Computed properties of Nb2Mo4RhPt (Pmmm)

This crystal was derived from Nb2Mo4IrPt (Pmmm; itself made from Mo3Pt by substitution) by replacing Ir by Rh.

How was it computed?
The geometry is from r2SCAN (our DFT code, 500 eV cutoff) under symmetry constraints. Single-point runs followed with the hybrid HSE06 (our DFT code). Values from PBEsol (our DFT code) and the machine-learned potential PET-OMat-S follow a separate relaxation.

Computing times, on virtual CPUs of a shared AMD EPYC server
Method | k-points | One run
r2SCAN (our DFT code) | 7×7×7 | 67 s on 1 CPU
r2SCAN (GPAW) | 7×7×7 | not given
PBEsol (our DFT code) | 7×7×7 | 42 s on 1 CPU
rMS-RPBEl (VASP) | 7×7×7 | not given
SCAN (VASP) | 7×7×7 | not given
HSE06 (our DFT code) | 6×6×6 | 65 s on 4 CPUs
PET-OMat-S | n/a | under 1 s on 1 CPU
One run is the wall time to compute the 8-atom cell from scratch, at fixed geometry with those k-points, plus any analysis of its bands, orbitals and charges, which differs between methods.

HSE06 tends to make a metal's bands too wide and its moments too large, so a GGA is often nearer to measurement. The density of states is a broadened average over interpolated bands, and can be 20% or more from the value at the Fermi level itself.

Where are the atoms?
data_Nb2Mo4RhPt
_symmetry_space_group_name_H-M 'Pmmm'
_symmetry_Int_Tables_number 47
_cell_length_a 5.012
_cell_length_b 5.024
_cell_length_c 5.058
_cell_angle_alpha 90
_cell_angle_beta 90
_cell_angle_gamma 90
loop_
_atom_site_label
_atom_site_fract_x
_atom_site_fract_y
_atom_site_fract_z
Nb1 0 0.5 0.2514
Mo1 0.5 0.2534 0
Mo2 0.2534 0 0.5
Rh1 0.5 0.5 0.5
Pt1 0 0 0

What is known of its stability?
At 0 K, PBEsol finds an imaginary vibration in a supercell of 64 atoms, which may only come from too few k-points.

What does the calculation predict?
Property | Method and value
Formation energy (eV/atom) | r2SCAN gives −0.150, PBEsol gives −0.153, PET-OMat-S gives −0.150
Volume per atom (Å³) | r2SCAN gives 15.92, PBEsol gives 15.62, PET-OMat-S gives 16.15
Bulk modulus (GPa) | PBEsol gives 262, PET-OMat-S gives 229
Density of states at E_F (states/eV per atom) | r2SCAN gives 1.24, HSE06 gives 1.09, PBEsol gives 1.29
Shear modulus (GPa) | PBEsol gives 94, PET-OMat-S gives 77
Debye temperature from elasticity (K) | PBEsol gives 382, PET-OMat-S gives 347

It has no band gap in r2SCAN. It has none in HSE06 either.